Crystal record: TaVGa (Imma)

The starting structure is a calculated one from the Alexandria database (agm005688792).

Method
Our DFT code relaxed the cell in r2SCAN, with our DFT code's soft PAW datasets, plane waves to 500 eV, Gaussian smearing of 0.1 eV. A copy was also relaxed with the hybrid HSE06 (our DFT code), PBEsol (our DFT code) and the machine-learned potential MACE-MPA-0.

Computing times, on virtual CPUs of a shared AMD EPYC server
Method | k-points | One run
r2SCAN (our DFT code) | 10×10×10 | 85 s on 1 CPU
r2SCAN (VASP) | 10×10×10 | not given
PBEsol (our DFT code) | 10×10×10 | 52 s on 1 CPU
r2SCAN-L (VASP) | 10×10×10 | not given
r2SCAN (our DFT code, second run) | 10×10×10 | 53 s on 1 CPU
HSE06 (our DFT code) | 8×8×8 | 54 s on 6 CPUs
HSE12s (our DFT code) | 8×8×8 | 73 s on 6 CPUs
MACE-MPA-0 | n/a | under 1 s on 1 CPU
PBEsol+DMFT (w2dynamics) | 10×10×10 | not given
One run is the wall time to compute the 6-atom cell from scratch, at fixed geometry with those k-points, plus any analysis of its bands, orbitals and charges, which differs between methods. DMFT's k-points and times are for primitive cells, which can have fewer atoms, and one run covers its bands and all the iterations of its loop.

HSE06 tends to make a metal's bands too wide and its moments too large, so a GGA is often nearer to measurement. The density of states is a broadened average over interpolated bands, and can be 20% or more from the value at the Fermi level itself. The k-mesh alone can make changes of about 3% in the density of states, so its trend here is hardly resolved.

Properties
Property | Method and value
Formation energy (eV/atom) | r2SCAN gives −0.277, HSE06 gives −0.319, PBEsol gives −0.250, MACE-MPA-0 gives −0.217
Volume per atom (Å³) | r2SCAN gives 15.09, HSE06 gives 15.08, PBEsol gives 14.83, MACE-MPA-0 gives 15.31
Bulk modulus (GPa) | PBEsol gives 195, MACE-MPA-0 gives 172
Density of states at E_F (states/eV per atom) | r2SCAN gives 0.67, HSE06 gives 0.49, PBEsol gives 0.73
Shear modulus (GPa) | PBEsol gives 108, MACE-MPA-0 gives 83
Debye temperature from elasticity (K) | PBEsol gives 417, MACE-MPA-0 gives 369

It has no band gap in r2SCAN, and the states at the Fermi level are mainly V d and Ta d. It has none in HSE06 or HSE12s either. Dynamical mean-field theory (PBEsol+DMFT in w2dynamics; U = 4.9 eV and J = 0.64 eV on V d) describes the paramagnet at 600 K. Such results depend on U and J. The paramagnet is a Fermi liquid. It has a mass enhancement of 1.2 and no large unscreened d moment.

Stability
At 0 K, r2SCAN finds no imaginary vibration at the zone centre.

Structure
{"space_group": "Imma (No. 74)", "abc_angstrom": [4.945, 5.049, 7.254], "angles": [90, 90, 90], "sites": [["V", "4c", 0.25, 0.25, 0.25], ["Ga", "4a", 0, 0, 0], ["Ta", "4e", 0, 0.25, 0.6245]]}